Crystal record: Cr3SiP (Cmcm)

Cr3SiP was modelled from Cr3CP (Cmcm) by replacing C by Si.

How was it computed?
PBEsol: plane-wave DFT (GPAW), gave the structure
SevenNet-0: machine-learned potential, relaxed for itself
r2SCAN: meta-GGA DFT (VASP), at the PBEsol geometry

Computing times, on virtual CPUs of a shared Intel Xeon server
Method | k-points | One run
PBEsol (GPAW) | 11×11×4 | 3.2 min on 8 CPUs
r2SCAN (VASP) | 11×11×4 | not given
SevenNet-0 | n/a | under 1 s on 1 CPU
PBEsol+DMFT (w2dynamics) | 12×12×6 | not given
One run is the wall time to compute the 10-atom cell from scratch, at fixed geometry with those k-points, plus any analysis of its bands, orbitals and charges, which differs between methods. DMFT's k-points and times are for primitive cells, which can have fewer atoms, and one run covers its bands and all the iterations of its loop.

An atom moved by 1.1 Å as the cell relaxed, so its bonds may not be those that it was built with. The cell's proportions changed by 26% as it relaxed. A machine-learned potential finds that this structure, once disturbed, distorts and gains at least 83 meV per atom. The properties listed below are for a state with no moment on Cr. The formation energy's elemental references include orthorhombic P. The density of states is a broadened average over interpolated bands, and can be 20% or more from the value at the Fermi level itself. The k-mesh alone can make changes of about 3% in the density of states, so its trend here is hardly resolved.

What does the calculation predict?
Property | PBEsol | SevenNet-0 | r2SCAN
Formation energy (eV/atom) | −0.081 | −0.329 | n/a
Volume per atom (Å³) | 12.81 | 13.02 | n/a
Bulk modulus (GPa) | n/a | 200 | n/a
Density of states at E_F (states/eV per atom) | 1.04 | n/a | 0.95

It has no band gap in PBEsol, and the states at the Fermi level are mainly Cr d. Dynamical mean-field theory (PBEsol+DMFT in w2dynamics; U = 4.5 eV and J = 0.7 eV on Cr d; a static U of 2 eV on P p) describes the paramagnet at 600 K. Such results depend on U and J, and some true Mott insulators stay metals. The paramagnet is a Fermi liquid. It has a mass enhancement of 1.4 and no large unscreened d moment.

What is known of its stability?
At 0 K, SevenNet-0 finds no imaginary vibration in a supercell of 80 atoms.

Where are the atoms?
Orthorhombic, Cmcm (No. 63), with a = 2.908 Å, b = 12.262 Å, c = 7.186 Å
Si 4a (0, 0, 0)
P 4c (0, 0.2139, 1/4)
Cr 4c (0, 0.1432, 3/4), 8f (0, 0.6647, 0.025)